Computed properties of AlNi3Pt4 (I4/mmm)

AlNi3Pt4 was modelled from NiPt (P4/mmm) by replacing 25% of the Ni by Al in an ordered pattern.

How was it computed?
Structure relaxed by r2SCAN in our DFT code. Relaxed separately: the hybrid HSE06 (our DFT code) and PBEsol (our DFT code).

Computing times, on virtual CPUs of a shared AMD EPYC server
Method | k-points | One run
r2SCAN (our DFT code) | 9×9×9 | 1.8 min on 1 CPU
PBEsol (our DFT code) | 9×9×9 | 73 s on 1 CPU
LAK (VASP) | 9×9×9 | not given
HSE06 (our DFT code) | 7×7×7 | 41 s on 12 CPUs
HSEsol (our DFT code) | 7×7×7 | 47 s on 12 CPUs
PBEsol+DMFT (w2dynamics) | 10×10×10 | not given
One run is the wall time to compute the 8-atom cell from scratch, at fixed geometry with those k-points, plus any analysis of its bands, orbitals and charges, which differs between methods. DMFT's k-points and times are for primitive cells, which can have fewer atoms, and one run covers its bands and all the iterations of its loop.

r2SCAN tends to overstate a metal's moments. HSE06 tends to make a metal's bands too wide and its moments too large, so a GGA is often nearer to measurement. The spins were started parallel, and another order may lie lower.

Where are the atoms?
The crystal is tetragonal (I4/mmm). Its primitive cell in JSON:
{"lattice_angstrom": [[2.7417, 2.7417, 3.5482], [-2.7417, 2.7417, -3.5482], [-2.7417, 2.7417, 3.5482]], "species": ["Al", "Ni", "Ni", "Ni", "Pt", "Pt", "Pt", "Pt"], "fractional": [[0.0, 0.0, 0.0], [0.0, 0.5, 0.5], [0.5, 0.0, 0.5], [0.5, 0.5, 0.0], [0.5, 0.0, 0.0], [0.5, 0.5, 0.5], [0.0, 0.0, 0.5], [0.0, 0.5, 0.0]]}

What is known of its stability?
At 0 K, r2SCAN finds no imaginary vibration at the zone centre, though HSE06 finds it unstable against strain.

What does the calculation predict?
Formation energy (eV/atom): r2SCAN gives −0.416, HSE06 gives −0.616, PBEsol gives −0.376
Spin moment per atom (μB): r2SCAN gives 0.44, HSE06 gives 0.54, PBEsol gives 0.28
Volume per atom (Å³): r2SCAN gives 13.34, HSE06 gives 13.64, PBEsol gives 13.09
Bulk modulus (GPa): PBEsol gives 241

It has no band gap in r2SCAN, and the states at the Fermi level are mainly Ni d and Pt d. It has none in HSE06 or HSEsol either. All-electron LDA in the program FLEUR disagrees on the spin moment per atom, giving 0.00 μB. Dynamical mean-field theory (PBEsol+DMFT in w2dynamics; U = 8.5 eV and J = 0.93 eV on Ni d) describes the paramagnet at 600 K. Such results depend on U and J. The paramagnet is a Fermi liquid. It has a mass enhancement of 1.7 and no large unscreened d moment.